Relaxed structures: LaCu2BiO2Se2

In LaCu2BiO2Se2, every Se atom was replaced by S or Te. Each began in the structure of LaCu2BiO2Se2, and the atoms and the lattice relaxed within its symmetry.

LaCu2BiO2Se2 (P4mm), relaxed in LDA (VASP):
{"group": "P4mm", "cell": {"a": 3.935, "c": 8.645}, "sites": [["Bi", "1b", 0.5, 0.5, 0.2825], ["Cu", "2c", 0, 0.5, 0.6476], ["La", "1a", 0, 0, 0.9951], ["O", "2c", 0, 0.5, 0.1461], ["Se", "1a", 0, 0, 0.4795], ["Se", "1b", 0.5, 0.5, 0.8192]]}

LaCu2BiO2Se2 (P4mm), relaxed in MS-B86bl (VASP):
{"group": "P4mm", "cell": {"a": 4.003, "c": 8.886}, "sites": [["Bi", "1b", 0.5, 0.5, 0.2799], ["Cu", "2c", 0, 0.5, 0.647], ["La", "1a", 0, 0, 0.9981], ["O", "2c", 0, 0.5, 0.1459], ["Se", "1a", 0, 0, 0.4817], ["Se", "1b", 0.5, 0.5, 0.8181]]}

LaCu2BiO2Se2 (P4mm), relaxed in LC-ωPBE (our DFT code):
{"group": "P4mm", "cell": {"a": 3.968, "c": 8.799}, "sites": [["Bi", "1b", 0.5, 0.5, 0.2764], ["Cu", "2c", 0, 0.5, 0.6441], ["La", "1a", 0, 0, 0.9969], ["O", "2c", 0, 0.5, 0.149], ["Se", "1a", 0, 0, 0.4814], ["Se", "1b", 0.5, 0.5, 0.8225]]}

LaCu2BiO2S2 (P4mm), relaxed in LDA (VASP):
{"group": "P4mm", "cell": {"a": 3.862, "c": 8.344}, "sites": [["Bi", "1b", 0.5, 0.5, 0.2898], ["Cu", "2c", 0, 0.5, 0.6458], ["La", "1a", 0, 0, 0.9848], ["O", "2c", 0, 0.5, 0.1471], ["S", "1a", 0, 0, 0.4905], ["S", "1b", 0.5, 0.5, 0.8128]]}

LaCu2BiO2S2 (P4mm), relaxed in r2SCAN (our DFT code):
{"group": "P4mm", "cell": {"a": 3.924, "c": 8.579}, "sites": [["Bi", "1b", 0.5, 0.5, 0.2834], ["Cu", "2c", 0, 0.5, 0.6437], ["La", "1a", 0, 0, 0.9869], ["O", "2c", 0, 0.5, 0.1483], ["S", "1a", 0, 0, 0.494], ["S", "1b", 0.5, 0.5, 0.8154]]}

LaCu2BiO2S2 (P4mm), relaxed in MS-B86bl (VASP):
{"group": "P4mm", "cell": {"a": 3.937, "c": 8.562}, "sites": [["Bi", "1b", 0.5, 0.5, 0.2852], ["Cu", "2c", 0, 0.5, 0.6464], ["La", "1a", 0, 0, 0.9869], ["O", "2c", 0, 0.5, 0.1461], ["S", "1a", 0, 0, 0.4927], ["S", "1b", 0.5, 0.5, 0.8138]]}

LaCu2BiO2S2 (P4mm), relaxed in LC-ωPBE (our DFT code):
{"group": "P4mm", "cell": {"a": 3.902, "c": 8.501}, "sites": [["Bi", "1b", 0.5, 0.5, 0.2817], ["Cu", "2c", 0, 0.5, 0.6427], ["La", "1a", 0, 0, 0.9862], ["O", "2c", 0, 0.5, 0.1492], ["S", "1a", 0, 0, 0.4931], ["S", "1b", 0.5, 0.5, 0.8189]]}

LaCu2BiO2S2 (P4mm), relaxed in HSE06 (our DFT code):
{"group": "P4mm", "cell": {"a": 3.925, "c": 8.593}, "sites": [["Bi", "1b", 0.5, 0.5, 0.2821], ["Cu", "2c", 0, 0.5, 0.6428], ["La", "1a", 0, 0, 0.9892], ["O", "2c", 0, 0.5, 0.1484], ["S", "1a", 0, 0, 0.4906], ["S", "1b", 0.5, 0.5, 0.8193]]}

LaCu2BiO2Te2 (P4mm), relaxed in LDA (VASP):
{"group": "P4mm", "cell": {"a": 4.05, "c": 9.215}, "sites": [["Bi", "1b", 0.5, 0.5, 0.2712], ["Cu", "2c", 0, 0.5, 0.6481], ["La", "1a", 0, 0, 0.0131], ["O", "2c", 0, 0.5, 0.1452], ["Te", "1a", 0, 0, 0.4698], ["Te", "1b", 0.5, 0.5, 0.8229]]}

LaCu2BiO2Te2 (P4mm), relaxed in MS-B86bl (VASP):
{"group": "P4mm", "cell": {"a": 4.115, "c": 9.459}, "sites": [["Bi", "1b", 0.5, 0.5, 0.2715], ["Cu", "2c", 0, 0.5, 0.6466], ["La", "1a", 0, 0, 0.0173], ["O", "2c", 0, 0.5, 0.1459], ["Te", "1a", 0, 0, 0.4712], ["Te", "1b", 0.5, 0.5, 0.8186]]}

LaCu2BiO2S2 (P4mm), held on the lattice of LaCu2BiO2Se2, relaxed in PBEsol (our DFT code):
{"group": "P4mm", "cell": {"a": 3.965, "c": 8.72}, "sites": [["Bi", "1b", 0.5, 0.5, 0.2782], ["Cu", "2c", 0, 0.5, 0.6467], ["La", "1a", 0, 0, 0.9871], ["O", "2c", 0, 0.5, 0.1446], ["S", "1a", 0, 0, 0.5007], ["S", "1b", 0.5, 0.5, 0.8149]]}

LaCu2BiO2S2 (P4mm), held on the lattice of LaCu2BiO2Se2, relaxed in LDA (VASP):
{"group": "P4mm", "cell": {"a": 3.935, "c": 8.637}, "sites": [["Bi", "1b", 0.5, 0.5, 0.2806], ["Cu", "2c", 0, 0.5, 0.6473], ["La", "1a", 0, 0, 0.987], ["O", "2c", 0, 0.5, 0.1445], ["S", "1a", 0, 0, 0.4994], ["S", "1b", 0.5, 0.5, 0.813]]}

LaCu2BiO2S2 (P4mm), held on the lattice of LaCu2BiO2Se2, relaxed in r2SCAN (our DFT code):
{"group": "P4mm", "cell": {"a": 3.994, "c": 8.897}, "sites": [["Bi", "1b", 0.5, 0.5, 0.2731], ["Cu", "2c", 0, 0.5, 0.6434], ["La", "1a", 0, 0, 0.9878], ["O", "2c", 0, 0.5, 0.1457], ["S", "1a", 0, 0, 0.5047], ["S", "1b", 0.5, 0.5, 0.8196]]}

LaCu2BiO2S2 (P4mm), held on the lattice of LaCu2BiO2Se2, relaxed in MS-B86bl (VASP):
{"group": "P4mm", "cell": {"a": 4.001, "c": 8.873}, "sites": [["Bi", "1b", 0.5, 0.5, 0.2756], ["Cu", "2c", 0, 0.5, 0.6463], ["La", "1a", 0, 0, 0.9883], ["O", "2c", 0, 0.5, 0.1439], ["S", "1a", 0, 0, 0.5023], ["S", "1b", 0.5, 0.5, 0.8169]]}

LaCu2BiO2S2 (P4mm), held on the lattice of LaCu2BiO2Se2, relaxed in HSE06 (our DFT code):
{"group": "P4mm", "cell": {"a": 3.994, "c": 8.916}, "sites": [["Bi", "1b", 0.5, 0.5, 0.2716], ["Cu", "2c", 0, 0.5, 0.642], ["La", "1a", 0, 0, 0.9901], ["O", "2c", 0, 0.5, 0.1462], ["S", "1a", 0, 0, 0.501], ["S", "1b", 0.5, 0.5, 0.8246]]}
